Relaxed structures: Ni

In pure Ni, every Ni atom was replaced by Pt or Au. Each began in the structure of Ni, and the atoms and the lattice relaxed within its symmetry.

Ni (P63/mmc), spin-polarized, relaxed in BEEF-vdW (VASP):
{"group": "P6_3/mmc", "cell": {"a": 2.494, "c": 4.112}, "sites": [["Ni", "2c", "1/3", "2/3", 0.25]]}

Ni (P63/mmc), spin-polarized, relaxed in optB86b-vdW (VASP):
{"group": "P6_3/mmc", "cell": {"a": 2.461, "c": 4.053}, "sites": [["Ni", "2c", "1/3", "2/3", 0.25]]}

Pt (P63/mmc), relaxed in BEEF-vdW (VASP):
{"group": "P6_3/mmc", "cell": {"a": 2.777, "c": 4.806}, "sites": [["Pt", "2c", "1/3", "2/3", 0.25]]}

Pt (P63/mmc), relaxed in optB86b-vdW (VASP):
{"group": "P6_3/mmc", "cell": {"a": 2.748, "c": 4.742}, "sites": [["Pt", "2c", "1/3", "2/3", 0.25]]}

Au (P63/mmc), relaxed in BEEF-vdW (VASP):
{"group": "P6_3/mmc", "cell": {"a": 2.968, "c": 4.901}, "sites": [["Au", "2c", "1/3", "2/3", 0.25]]}
